Relaxed structures: Hf2TiSSe5

In Hf2TiSSe5, one Se atom in 15 (site 5 of 5) was replaced by P or Br. All runs used one cell of 27 atoms, in which the atoms and the lattice relaxed.

Hf2TiSSe5 (Cm), relaxed in rVV10:
{"group": "Cm", "cell": {"a": 13.803, "b": 3.708, "c": 8.871, "beta": 105.85}, "sites": [["Hf", "2a", 0.3316, 0, 0.6672], ["Hf", "2a", 0.4979, 0.5, 0.0043], ["S", "2a", 0.3657, 0, 0.9678], ["Se", "2a", 0.0283, 0, 0.3137], ["Se", "2a", 0.145, 0.5, 0.0335], ["Se", "2a", 0.1876, 0.5, 0.6362], ["Se", "2a", 0.3017, 0, 0.3541], ["Se", "2a", 0.4764, 0.5, 0.6903], ["Ti", "2a", 0.1658, 0.5, 0.3329]]}

P substituting for Se (site 5 of 5) in Hf2TiSSe5 (Cm), 1 in 15, relaxed in r2SCAN+D3(BJ):
27
Lattice="-6.8049 5.4884 -0.0957 6.8049 5.4884 0.0957 2.4899 0 -8.3742" pbc="T T T"
Hf 2.447 3.659 -8.308
Hf 2.447 7.309 -8.33
Hf 9.252 5.497 -8.234
Se 4.368 1.823 -8.076
Se 4.368 5.495 -8.076
Se 4.367 9.147 -8.073
P 2.205 3.659 -5.765
Se -4.695 5.488 -5.835
Ti -2.845 3.659 -5.653
Se 2.11 7.318 -5.74
Ti 3.851 1.918 -5.57
Ti 3.851 5.4 -5.57
Se -1.087 5.489 -5.444
Se 5.72 3.659 -5.337
Se 5.718 7.317 -5.349
Se -3.334 3.659 -3.116
Se -3.342 7.32 -3.1
Se 3.463 5.487 -3.004
Hf -1.456 5.491 -2.833
Hf 5.332 3.659 -2.71
Hf 5.349 7.315 -2.737
Se 0.451 3.659 -2.594
Se 0.44 7.322 -2.596
Se 7.245 5.485 -2.501
S -1.756 1.831 -0.294
S -1.756 5.487 -0.294
S -1.756 9.147 -0.283

P substituting for Se (site 5 of 5) in Hf2TiSSe5 (Cm), 1 in 15, relaxed in rVV10:
27
Lattice="-6.8501 5.5534 -0.1166 6.8501 5.5534 0.1166 2.4819 0 -8.4528" pbc="T T T"
Hf 2.43 3.702 -8.38
Hf 2.435 7.395 -8.399
Hf 9.285 5.563 -8.282
Se 4.394 1.844 -8.156
Se 4.394 5.561 -8.156
Se 4.391 9.256 -8.157
Se -4.761 5.555 -5.897
P 2.185 3.702 -5.812
Se 2.09 7.403 -5.78
Ti -2.859 3.702 -5.72
Ti 3.848 1.952 -5.62
Ti 3.848 5.452 -5.62
Se -1.089 5.556 -5.515
Se 5.76 3.702 -5.385
Se 5.761 7.402 -5.398
Se -3.385 3.702 -3.152
Se -3.394 7.405 -3.13
Se 3.457 5.553 -3.014
Hf -1.475 5.557 -2.865
Hf 5.353 3.702 -2.72
Hf 5.375 7.401 -2.748
Se 0.467 3.702 -2.625
Se 0.452 7.409 -2.632
Se 7.303 5.549 -2.516
S -1.78 1.854 -0.297
S -1.78 5.551 -0.297
S -1.778 9.256 -0.284

Br substituting for Se (site 5 of 5) in Hf2TiSSe5 (Cm), 1 in 15, relaxed in r2SCAN+D3(BJ):
27
Lattice="-6.9212 5.5075 -0.0541 6.9212 5.5075 0.0541 2.5844 0 -8.4315" pbc="T T T"
Hf 9.479 5.49 -8.36
Hf 2.558 7.361 -8.414
Se 4.459 1.841 -8.111
Se 4.459 5.502 -8.111
Se 4.472 9.179 -8.117
Br 2.142 3.672 -5.815
Se -4.727 5.51 -5.85
Se 2.194 7.341 -5.796
Ti 4.115 5.665 -5.582
Ti -2.806 7.186 -5.636
Ti 3.951 9.179 -5.594
Se 5.773 3.672 -5.414
Se -1.072 5.474 -5.435
Se 5.849 7.377 -5.381
Se -3.369 3.672 -3.087
Se 3.562 5.51 -3.075
Se -3.359 7.341 -3.129
Hf 5.461 3.672 -2.809
Hf -1.5 5.51 -2.792
Hf 5.421 7.341 -2.738
Se 0.43 3.672 -2.619
Se 7.353 5.517 -2.554
Se 0.432 7.334 -2.608
S -1.747 1.843 -0.277
S -1.747 5.5 -0.277
S -1.75 9.179 -0.305
Hf -0.009 3.672 -0.046

Br substituting for Se (site 5 of 5) in Hf2TiSSe5 (Cm), 1 in 15, relaxed in rVV10:
27
Lattice="-6.9405 5.5744 -0.0825 6.9405 5.5744 0.0825 2.5575 0 -8.5004" pbc="T T T"
Hf 2.527 7.453 -8.483
Hf 9.468 5.554 -8.401
Se 4.466 1.865 -8.183
Se 4.466 5.568 -8.183
Se 4.48 9.291 -8.187
Br 2.1 3.716 -5.852
Se -4.788 5.578 -5.909
Se 2.153 7.429 -5.827
Ti -2.823 7.266 -5.704
Ti 4.118 5.741 -5.621
Ti 3.928 9.291 -5.632
Se 5.794 3.716 -5.455
Se -1.072 5.538 -5.503
Se 5.869 7.469 -5.421
Se -3.409 7.432 -3.163
Se -3.422 3.716 -3.115
Se 3.532 5.575 -3.08
Hf 5.46 3.716 -2.814
Hf -1.524 5.577 -2.816
Se 0.44 3.716 -2.654
Hf 5.416 7.43 -2.733
Se 7.386 5.585 -2.56
Se 0.446 7.422 -2.643
S -1.77 1.863 -0.276
S -1.77 5.57 -0.276
S -1.772 9.291 -0.305
Hf -0.011 3.716 -0.045
